Relaxed structures: Ti2V2CN3

In Ti2V2CN3, every Ti atom was replaced by Zr, Hf or W. Each began in the structure of Ti2V2CN3, and the atoms and the lattice relaxed within its symmetry.

Ti2V2CN3 (Cmmm), relaxed in optPBE-vdW (VASP):
{"group": "Cmmm", "cell": {"a": 5.962, "b": 8.432, "c": 2.979}, "sites": [["C", "2d", 0, 0, 0.5], ["N", "2c", 0, 0.5, 0.5], ["N", "4e", 0.25, 0.25, 0], ["Ti", "4j", 0, 0.2518, 0.5], ["V", "4g", 0.2314, 0, 0]]}

Ti2V2CN3 (Cmmm), relaxed in LDA (VASP):
{"group": "Cmmm", "cell": {"a": 5.839, "b": 8.267, "c": 2.918}, "sites": [["C", "2d", 0, 0, 0.5], ["N", "2c", 0, 0.5, 0.5], ["N", "4e", 0.25, 0.25, 0], ["Ti", "4j", 0, 0.252, 0.5], ["V", "4g", 0.2344, 0, 0]]}

Ti2V2CN3 (Cmmm), relaxed in r2SCAN+rVV10 (our DFT code):
{"group": "Cmmm", "cell": {"a": 5.908, "b": 8.361, "c": 2.955}, "sites": [["C", "2d", 0, 0, 0.5], ["N", "2c", 0, 0.5, 0.5], ["N", "4e", 0.25, 0.25, 0], ["Ti", "4j", 0, 0.2514, 0.5], ["V", "4g", 0.2305, 0, 0]]}

Ti2V2CN3 (Cmmm), relaxed in HSE06 (our DFT code):
{"group": "Cmmm", "cell": {"a": 5.867, "b": 8.341, "c": 2.941}, "sites": [["C", "2d", 0, 0, 0.5], ["N", "2c", 0, 0.5, 0.5], ["N", "4e", 0.25, 0.25, 0], ["Ti", "4j", 0, 0.2486, 0.5], ["V", "4g", 0.2275, 0, 0]]}

Ti2V2CN3 (Cmmm), relaxed in HISS (our DFT code):
{"group": "Cmmm", "cell": {"a": 5.835, "b": 8.364, "c": 2.923}, "sites": [["C", "2d", 0, 0, 0.5], ["N", "2c", 0, 0.5, 0.5], ["N", "4e", 0.25, 0.25, 0], ["Ti", "4j", 0, 0.2476, 0.5], ["V", "4g", 0.2282, 0, 0]]}

Zr2V2CN3 (Cmmm), relaxed in optPBE-vdW (VASP):
{"group": "Cmmm", "cell": {"a": 6.288, "b": 8.861, "c": 3.148}, "sites": [["C", "2d", 0, 0, 0.5], ["N", "2c", 0, 0.5, 0.5], ["N", "4e", 0.25, 0.25, 0], ["V", "4g", 0.2152, 0, 0], ["Zr", "4j", 0, 0.2585, 0.5]]}

Zr2V2CN3 (Cmmm), relaxed in LDA (VASP):
{"group": "Cmmm", "cell": {"a": 6.169, "b": 8.696, "c": 3.085}, "sites": [["C", "2d", 0, 0, 0.5], ["N", "2c", 0, 0.5, 0.5], ["N", "4e", 0.25, 0.25, 0], ["V", "4g", 0.2191, 0, 0], ["Zr", "4j", 0, 0.2573, 0.5]]}

Zr2V2CN3 (Cmmm), relaxed in r2SCAN+rVV10 (our DFT code):
{"group": "Cmmm", "cell": {"a": 6.235, "b": 8.794, "c": 3.128}, "sites": [["C", "2d", 0, 0, 0.5], ["N", "2c", 0, 0.5, 0.5], ["N", "4e", 0.25, 0.25, 0], ["V", "4g", 0.2136, 0, 0], ["Zr", "4j", 0, 0.2586, 0.5]]}

Zr2V2CN3 (Cmmm), relaxed in HSE06 (our DFT code):
{"group": "Cmmm", "cell": {"a": 6.202, "b": 8.793, "c": 3.115}, "sites": [["C", "2d", 0, 0, 0.5], ["N", "2c", 0, 0.5, 0.5], ["N", "4e", 0.25, 0.25, 0], ["V", "4g", 0.2105, 0, 0], ["Zr", "4j", 0, 0.2588, 0.5]]}

Zr2V2CN3 (Cmmm), relaxed in HISS (our DFT code):
{"group": "Cmmm", "cell": {"a": 6.181, "b": 8.873, "c": 3.091}, "sites": [["C", "2d", 0, 0, 0.5], ["N", "2c", 0, 0.5, 0.5], ["N", "4e", 0.25, 0.25, 0], ["V", "4g", 0.219, 0, 0], ["Zr", "4j", 0, 0.2568, 0.5]]}

Hf2V2CN3 (Cmmm), relaxed in optPBE-vdW (VASP):
{"group": "Cmmm", "cell": {"a": 6.233, "b": 8.804, "c": 3.121}, "sites": [["C", "2d", 0, 0, 0.5], ["Hf", "4j", 0, 0.2578, 0.5], ["N", "2c", 0, 0.5, 0.5], ["N", "4e", 0.25, 0.25, 0], ["V", "4g", 0.2164, 0, 0]]}

Hf2V2CN3 (Cmmm), relaxed in LDA (VASP):
{"group": "Cmmm", "cell": {"a": 6.11, "b": 8.634, "c": 3.057}, "sites": [["C", "2d", 0, 0, 0.5], ["Hf", "4j", 0, 0.2568, 0.5], ["N", "2c", 0, 0.5, 0.5], ["N", "4e", 0.25, 0.25, 0], ["V", "4g", 0.2203, 0, 0]]}

Hf2V2CN3 (Cmmm), relaxed in r2SCAN+rVV10 (our DFT code):
{"group": "Cmmm", "cell": {"a": 6.18, "b": 8.729, "c": 3.101}, "sites": [["C", "2d", 0, 0, 0.5], ["Hf", "4j", 0, 0.2576, 0.5], ["N", "2c", 0, 0.5, 0.5], ["N", "4e", 0.25, 0.25, 0], ["V", "4g", 0.2149, 0, 0]]}

Hf2V2CN3 (Cmmm), relaxed in HSE06 (our DFT code):
{"group": "Cmmm", "cell": {"a": 6.168, "b": 8.755, "c": 3.097}, "sites": [["C", "2d", 0, 0, 0.5], ["Hf", "4j", 0, 0.2583, 0.5], ["N", "2c", 0, 0.5, 0.5], ["N", "4e", 0.25, 0.25, 0], ["V", "4g", 0.2108, 0, 0]]}

Hf2V2CN3 (Cmmm), relaxed in HISS (our DFT code):
{"group": "Cmmm", "cell": {"a": 6.149, "b": 8.82, "c": 3.075}, "sites": [["C", "2d", 0, 0, 0.5], ["Hf", "4j", 0, 0.2564, 0.5], ["N", "2c", 0, 0.5, 0.5], ["N", "4e", 0.25, 0.25, 0], ["V", "4g", 0.2186, 0, 0]]}

W2V2CN3 (Cmmm), unstable to distortion according to a learned potential, relaxed in optPBE-vdW (VASP):
{"group": "Cmmm", "cell": {"a": 6.067, "b": 8.505, "c": 3.04}, "sites": [["C", "2d", 0, 0, 0.5], ["N", "2c", 0, 0.5, 0.5], ["N", "4e", 0.25, 0.25, 0], ["V", "4g", 0.2348, 0, 0], ["W", "4j", 0, 0.2439, 0.5]]}

W2V2CN3 (Cmmm), unstable to distortion according to a learned potential, relaxed in LDA (VASP):
{"group": "Cmmm", "cell": {"a": 5.965, "b": 8.365, "c": 2.973}, "sites": [["C", "2d", 0, 0, 0.5], ["N", "2c", 0, 0.5, 0.5], ["N", "4e", 0.25, 0.25, 0], ["V", "4g", 0.2372, 0, 0], ["W", "4j", 0, 0.2456, 0.5]]}

W2V2CN3 (Cmmm), unstable to distortion according to a learned potential, relaxed in r2SCAN+rVV10 (our DFT code):
{"group": "Cmmm", "cell": {"a": 5.998, "b": 8.422, "c": 3.01}, "sites": [["C", "2d", 0, 0, 0.5], ["N", "2c", 0, 0.5, 0.5], ["N", "4e", 0.25, 0.25, 0], ["V", "4g", 0.2349, 0, 0], ["W", "4j", 0, 0.2431, 0.5]]}

W2V2CN3 (Cmmm), unstable to distortion according to a learned potential, relaxed in HSE06 (our DFT code):
{"group": "Cmmm", "cell": {"a": 5.982, "b": 8.363, "c": 3.001}, "sites": [["C", "2d", 0, 0, 0.5], ["N", "2c", 0, 0.5, 0.5], ["N", "4e", 0.25, 0.25, 0], ["V", "4g", 0.2284, 0, 0], ["W", "4j", 0, 0.2457, 0.5]]}

W2V2CN3 (Cmmm), held on the lattice of Ti2V2CN3, relaxed in r2SCAN (our DFT code):
{"group": "Cmmm", "cell": {"a": 5.92, "b": 8.374, "c": 2.961}, "sites": [["C", "2d", 0, 0, 0.5], ["N", "2c", 0, 0.5, 0.5], ["N", "4e", 0.25, 0.25, 0], ["V", "4g", 0.2387, 0, 0], ["W", "4j", 0, 0.2426, 0.5]]}

W2V2CN3 (Cmmm), held on the lattice of Ti2V2CN3, relaxed in PBEsol (our DFT code):
{"group": "Cmmm", "cell": {"a": 5.879, "b": 8.319, "c": 2.938}, "sites": [["C", "2d", 0, 0, 0.5], ["N", "2c", 0, 0.5, 0.5], ["N", "4e", 0.25, 0.25, 0], ["V", "4g", 0.2409, 0, 0], ["W", "4j", 0, 0.2453, 0.5]]}

W2V2CN3 (Cmmm), held on the lattice of Ti2V2CN3, relaxed in optPBE-vdW (VASP):
{"group": "Cmmm", "cell": {"a": 5.962, "b": 8.433, "c": 2.979}, "sites": [["C", "2d", 0, 0, 0.5], ["N", "2c", 0, 0.5, 0.5], ["N", "4e", 0.25, 0.25, 0], ["V", "4g", 0.2406, 0, 0], ["W", "4j", 0, 0.2433, 0.5]]}

W2V2CN3 (Cmmm), held on the lattice of Ti2V2CN3, relaxed in LDA (VASP):
{"group": "Cmmm", "cell": {"a": 5.839, "b": 8.267, "c": 2.918}, "sites": [["C", "2d", 0, 0, 0.5], ["N", "2c", 0, 0.5, 0.5], ["N", "4e", 0.25, 0.25, 0], ["V", "4g", 0.2433, 0, 0], ["W", "4j", 0, 0.2452, 0.5]]}

W2V2CN3 (Cmmm), held on the lattice of Ti2V2CN3, relaxed in r2SCAN+rVV10 (our DFT code):
{"group": "Cmmm", "cell": {"a": 5.909, "b": 8.361, "c": 2.955}, "sites": [["C", "2d", 0, 0, 0.5], ["N", "2c", 0, 0.5, 0.5], ["N", "4e", 0.25, 0.25, 0], ["V", "4g", 0.2393, 0, 0], ["W", "4j", 0, 0.2428, 0.5]]}

W2V2CN3 (Cmmm), held on the lattice of Ti2V2CN3, relaxed in HSE06 (our DFT code):
{"group": "Cmmm", "cell": {"a": 5.868, "b": 8.34, "c": 2.941}, "sites": [["C", "2d", 0, 0, 0.5], ["N", "2c", 0, 0.5, 0.5], ["N", "4e", 0.25, 0.25, 0], ["V", "4g", 0.236, 0, 0], ["W", "4j", 0, 0.2441, 0.5]]}

W2V2CN3 (Cmmm), held on the lattice of Ti2V2CN3, relaxed in HISS (our DFT code):
{"group": "Cmmm", "cell": {"a": 5.835, "b": 8.365, "c": 2.923}, "sites": [["C", "2d", 0, 0, 0.5], ["N", "2c", 0, 0.5, 0.5], ["N", "4e", 0.25, 0.25, 0], ["V", "4g", 0.2448, 0, 0], ["W", "4j", 0, 0.2379, 0.5]]}
